Relaxed structures: ScAlN2

Biaxial strain was applied to ScAlN2 in the (0001) plane. Positive strain is tensile. Indices refer to the conventional cell of the ordered crystal (P-3m1). On the cubic axes of the simpler crystal in which Al and Sc aren't told apart, (0001) is of the type {111}. The atoms and the rest of the lattice relaxed, so that the only stress is the imposed one.

ScAlN2 (P-3m1), -0.75% biaxial strain in the (0001) plane, relaxed in PBEsol (VASP):
{"group": "P-3m1", "cell": {"a": 2.999, "c": 14.847}, "sites": [["Al", "1b", 0, 0, 0.5], ["Al", "2d", "1/3", "2/3", 0.6564], ["N", "2c", 0, 0, 0.2679], ["N", "2d", "1/3", "2/3", 0.422], ["N", "2d", "1/3", "2/3", 0.9108], ["Sc", "1a", 0, 0, 0], ["Sc", "2d", "1/3", "2/3", 0.1784]]}

ScAlN2 (P-3m1), +0.75% biaxial strain in the (0001) plane, relaxed in PBEsol (VASP):
{"group": "P-3m1", "cell": {"a": 3.044, "c": 14.772}, "sites": [["Al", "1b", 0, 0, 0.5], ["Al", "2d", "1/3", "2/3", 0.6568], ["N", "2c", 0, 0, 0.2673], ["N", "2d", "1/3", "2/3", 0.4219], ["N", "2d", "1/3", "2/3", 0.911], ["Sc", "1a", 0, 0, 0], ["Sc", "2d", "1/3", "2/3", 0.1781]]}

ScAlN2 (P-3m1), +1.5% biaxial strain in the (0001) plane, relaxed in PBEsol (VASP):
{"group": "P-3m1", "cell": {"a": 3.067, "c": 14.735}, "sites": [["Al", "1b", 0, 0, 0.5], ["Al", "2d", "1/3", "2/3", 0.657], ["N", "2c", 0, 0, 0.267], ["N", "2d", "1/3", "2/3", 0.4218], ["N", "2d", "1/3", "2/3", 0.9111], ["Sc", "1a", 0, 0, 0], ["Sc", "2d", "1/3", "2/3", 0.178]]}

ScAlN2 (P-3m1), +1.5% biaxial strain in the (0001) plane, other dimensions held, relaxed in PBEsol (VASP):
{"group": "P-3m1", "cell": {"a": 3.067, "c": 14.81}, "sites": [["Al", "1b", 0, 0, 0.5], ["Al", "2d", "1/3", "2/3", 0.657], ["N", "2c", 0, 0, 0.267], ["N", "2d", "1/3", "2/3", 0.4217], ["N", "2d", "1/3", "2/3", 0.9111], ["Sc", "1a", 0, 0, 0], ["Sc", "2d", "1/3", "2/3", 0.1779]]}
